Relaxed structures: RuCoGaGe

In RuCoGaGe, every Co atom was replaced by Rh or Pt. Each began in the structure of RuCoGaGe, and the atoms and the lattice relaxed within its symmetry.

RuCoGaGe (F-43m), relaxed in AM05 (VASP):
{"group": "F-43m", "cell": {"a": 5.86}, "sites": [["Co", "4a", 0, 0, 0], ["Ga", "4c", 0.25, 0.25, 0.25], ["Ge", "4d", 0.25, 0.25, 0.75], ["Ru", "4b", 0, 0, 0.5]]}

RuCoGaGe (F-43m), relaxed in OFR2 (VASP):
{"group": "F-43m", "cell": {"a": 5.866}, "sites": [["Co", "4a", 0, 0, 0], ["Ga", "4c", 0.25, 0.25, 0.25], ["Ge", "4d", 0.25, 0.25, 0.75], ["Ru", "4b", 0, 0, 0.5]]}

RuRhGaGe (F-43m), relaxed in PBEsol (our DFT code):
{"group": "F-43m", "cell": {"a": 6.002}, "sites": [["Ga", "4c", 0.25, 0.25, 0.25], ["Ge", "4d", 0.25, 0.25, 0.75], ["Rh", "4a", 0, 0, 0], ["Ru", "4b", 0, 0, 0.5]]}

RuRhGaGe (F-43m), relaxed in AM05 (VASP):
{"group": "F-43m", "cell": {"a": 5.995}, "sites": [["Ga", "4c", 0.25, 0.25, 0.25], ["Ge", "4d", 0.25, 0.25, 0.75], ["Rh", "4a", 0, 0, 0], ["Ru", "4b", 0, 0, 0.5]]}

RuRhGaGe (F-43m), relaxed in OFR2 (VASP):
{"group": "F-43m", "cell": {"a": 6.006}, "sites": [["Ga", "4c", 0.25, 0.25, 0.25], ["Ge", "4d", 0.25, 0.25, 0.75], ["Rh", "4a", 0, 0, 0], ["Ru", "4b", 0, 0, 0.5]]}

RuRhGaGe (F-43m), relaxed in MS2 (GPAW):
{"group": "F-43m", "cell": {"a": 6.009}, "sites": [["Ga", "4c", 0.25, 0.25, 0.25], ["Ge", "4d", 0.25, 0.25, 0.75], ["Rh", "4a", 0, 0, 0], ["Ru", "4b", 0, 0, 0.5]]}

RuPtGaGe (F-43m), unstable to distortion according to a learned potential, relaxed in PBEsol (our DFT code):
{"group": "F-43m", "cell": {"a": 6.103}, "sites": [["Ga", "4c", 0.25, 0.25, 0.25], ["Ge", "4d", 0.25, 0.25, 0.75], ["Pt", "4a", 0, 0, 0], ["Ru", "4b", 0, 0, 0.5]]}

RuPtGaGe (F-43m), unstable to distortion according to a learned potential, relaxed in OFR2 (VASP):
{"group": "F-43m", "cell": {"a": 6.106}, "sites": [["Ga", "4c", 0.25, 0.25, 0.25], ["Ge", "4d", 0.25, 0.25, 0.75], ["Pt", "4a", 0, 0, 0], ["Ru", "4b", 0, 0, 0.5]]}

RuPtGaGe (F-43m), unstable to distortion according to a learned potential, relaxed in MS2 (GPAW):
{"group": "F-43m", "cell": {"a": 6.098}, "sites": [["Ga", "4c", 0.25, 0.25, 0.25], ["Ge", "4d", 0.25, 0.25, 0.75], ["Pt", "4a", 0, 0, 0], ["Ru", "4b", 0, 0, 0.5]]}

RuRhGaGe (F-43m), held on the lattice of RuCoGaGe, relaxed in r2SCAN (our DFT code):
{"group": "F-43m", "cell": {"a": 5.88}, "sites": [["Ga", "4c", 0.25, 0.25, 0.25], ["Ge", "4d", 0.25, 0.25, 0.75], ["Rh", "4a", 0, 0, 0], ["Ru", "4b", 0, 0, 0.5]]}

RuRhGaGe (F-43m), held on the lattice of RuCoGaGe, relaxed in PBEsol (our DFT code):
{"group": "F-43m", "cell": {"a": 5.866}, "sites": [["Ga", "4c", 0.25, 0.25, 0.25], ["Ge", "4d", 0.25, 0.25, 0.75], ["Rh", "4a", 0, 0, 0], ["Ru", "4b", 0, 0, 0.5]]}

RuRhGaGe (F-43m), held on the lattice of RuCoGaGe, relaxed in OFR2 (VASP):
{"group": "F-43m", "cell": {"a": 5.866}, "sites": [["Ga", "4c", 0.25, 0.25, 0.25], ["Ge", "4d", 0.25, 0.25, 0.75], ["Rh", "4a", 0, 0, 0], ["Ru", "4b", 0, 0, 0.5]]}

RuRhGaGe (F-43m), held on the lattice of RuCoGaGe, relaxed in MS2 (GPAW):
{"group": "F-43m", "cell": {"a": 5.873}, "sites": [["Ga", "4c", 0.25, 0.25, 0.25], ["Ge", "4d", 0.25, 0.25, 0.75], ["Rh", "4a", 0, 0, 0], ["Ru", "4b", 0, 0, 0.5]]}
